Computed properties of CsMnFeCl6 (P-31c)

CsMnFeCl6 was built from CsMnVCl6 (P312) by replacing V by Fe, then rearranging the Fe and Mn atoms into a pattern of space group P-31c.

Structure relaxed by r2SCAN in our DFT code. Also run on that structure: the hybrid HSE06 (our DFT code).

Computing times, on virtual CPUs of a shared AMD EPYC server
Method | k-points | One run
r2SCAN (our DFT code) | 6×6×2 | 1.8 min on 2 CPUs
r2SCAN (VASP) | 6×6×2 | not given
r2SCAN (our DFT code, second run) | 6×6×2 | 97 s on 2 CPUs
HSE06 (our DFT code) | 6×6×2 | 95 s on 16 CPUs
HSE12s (our DFT code) | 6×6×2 | 95 s on 16 CPUs
HSE06 (VASP) | 6×6×2 | not given
One run is the wall time to compute the 18-atom cell from scratch, at fixed geometry with those k-points, plus any analysis of its bands, orbitals and charges, which differs between methods. HSE06 (VASP) takes its exact exchange from every second k-point along each axis.

The formation energy's elemental references include antiferromagnetic fcc Mn. Bulk CsMnFeCl6 (P-31c order) was computed with parallel spins. At its relaxed geometry under PBEsol, the lower of two antiparallel starts ends about 100 meV per magnetic atom lower, so the moment, gap and stability given are not the ground state's.

The crystal is trigonal (P-31c). Its primitive cell in extended XYZ format, in Å:
18
Lattice="6.4197 0 0 -3.2098 5.5596 0 0 0 15.6958" pbc="T T T"
Cl 2.381 0.118 2.528
Cl -0.829 5.508 10.376
Cl 5.155 2.053 2.528
Cl -1.117 2.138 10.376
Cl 2.093 3.488 2.528
Cl 1.946 3.573 10.376
Cl 4.327 3.488 5.32
Cl -1.946 3.573 13.167
Cl 4.038 0.118 5.32
Cl 0.829 5.508 13.167
Cl 1.264 2.053 5.32
Cl 1.117 2.138 13.167
Fe 3.21 1.886 3.924
Fe 0 3.739 11.772
Mn 3.21 1.886 11.772
Mn 0 3.739 3.924
Cs 0 0.033 0
Cs 0 0.033 7.848

Band gap (eV): r2SCAN gives 0.58, HSE06 gives 2.36
Formation energy (eV/atom): r2SCAN gives −1.565
Spin moment per atom (μB): r2SCAN gives 1.11, HSE06 gives 1.11
Volume per atom (Å³): r2SCAN gives 31.12

In r2SCAN the valence edge is mainly Cl p and Mn d; the conduction edge is mainly Fe d. In VASP, r2SCAN gives a band gap of 0.49 eV. The hybrid HSE12s in our DFT code disagrees on the band gap, giving 3.17 eV. PBEsol+DMFT in the program w2dynamics has no result, as it moved more charge than its fixed density allows.

At 0 K, the machine-learned potential MACE-MPA-0 finds no imaginary vibration in a supercell of 72 atoms.